Crystal record: Y3IrNi2Al3 (P-62m)

The starting structure is a calculated one from the Open Quantum Materials Database.

Method
Our DFT code relaxed the cell in r2SCAN, with our DFT code's soft PAW datasets, plane waves to 500 eV, Gaussian smearing of 0.1 eV. That geometry also served for the hybrid HSE06 (our DFT code). A copy was also relaxed with PBEsol (our DFT code).

Computing times, on virtual CPUs of a shared AMD EPYC server
Method | k-points | One run
r2SCAN (our DFT code) | 5×5×8 | 57 s on 1 CPU
r2SCAN (VASP) | 5×5×8 | not given
PBEsol (our DFT code) | 5×5×8 | 33 s on 1 CPU
r2SCAN+rVV10 (our DFT code) | 5×5×8 | 38 s on 1 CPU
r2SCAN-L (VASP) | 5×5×8 | not given
HSE06 (our DFT code) | 5×5×8 | 2.7 min on 4 CPUs
One run is the wall time to compute the 9-atom cell from scratch, at fixed geometry with those k-points, plus any analysis of its bands, orbitals and charges, which differs between methods.

The properties listed below are for a state with no moment on Ni. HSE06 tends to make a metal's bands too wide and its moments too large, so a GGA is often nearer to measurement. The density of states is a broadened average over interpolated bands, and can be 20% or more from the value at the Fermi level itself.

Properties
Formation energy (eV/atom): r2SCAN gives −0.708, PBEsol gives −0.680
Volume per atom (Å³): r2SCAN gives 18.59, PBEsol gives 18.15
Bulk modulus (GPa): PBEsol gives 107
Density of states at E_F (states/eV per atom): r2SCAN gives 0.76, HSE06 gives 0.63, PBEsol gives 0.79
Shear modulus (GPa): PBEsol gives 35
Debye temperature from elasticity (K): PBEsol gives 290

It has no band gap in r2SCAN. It has none in HSE06 either.

Stability
At 0 K, PBEsol finds no imaginary vibration at the zone centre.

Structure
The crystal is hexagonal (P-62m). Its primitive cell in JSON:
{"lattice_angstrom": [[7.0301, 0.0, 0.0], [-3.515, 6.0882, 0.0], [0.0, 0.0, 3.9092]], "species": ["Al", "Al", "Al", "Ni", "Ni", "Y", "Y", "Y", "Ir"], "fractional": [[0.7615, 0.0, 0.5], [0.2385, 0.2385, 0.5], [0.0, 0.7615, 0.5], [0.3333, 0.6667, 0.5], [0.6667, 0.3333, 0.5], [0.4215, 0.0, 0.0], [0.5785, 0.5785, 0.0], [0.0, 0.4215, 0.0], [0.0, 0.0, 0.0]]}